Relaxed structures: SrCaTe2

In SrCaTe2, every Ca atom was replaced by Mg or Pb. Each began in the structure of SrCaTe2, and the atoms and the lattice relaxed within its symmetry.

SrPbTe2 (R-3m), held on the lattice of SrCaTe2, relaxed in r2SCAN (VASP):
{"group": "R-3m", "cell": {"a": 4.631, "c": 22.702}, "sites": [["Pb", "3b", 0, 0, 0.5], ["Sr", "3a", 0, 0, 0], ["Te", "6c", 0, 0, 0.2484]]}

SrPbTe2 (R-3m), held on the lattice of SrCaTe2, relaxed in PBEsol (Quantum ESPRESSO):
{"group": "R-3m", "cell": {"a": 4.56, "c": 22.347}, "sites": [["Pb", "3b", 0, 0, 0.5], ["Sr", "3a", 0, 0, 0], ["Te", "6c", 0, 0, 0.2484]]}
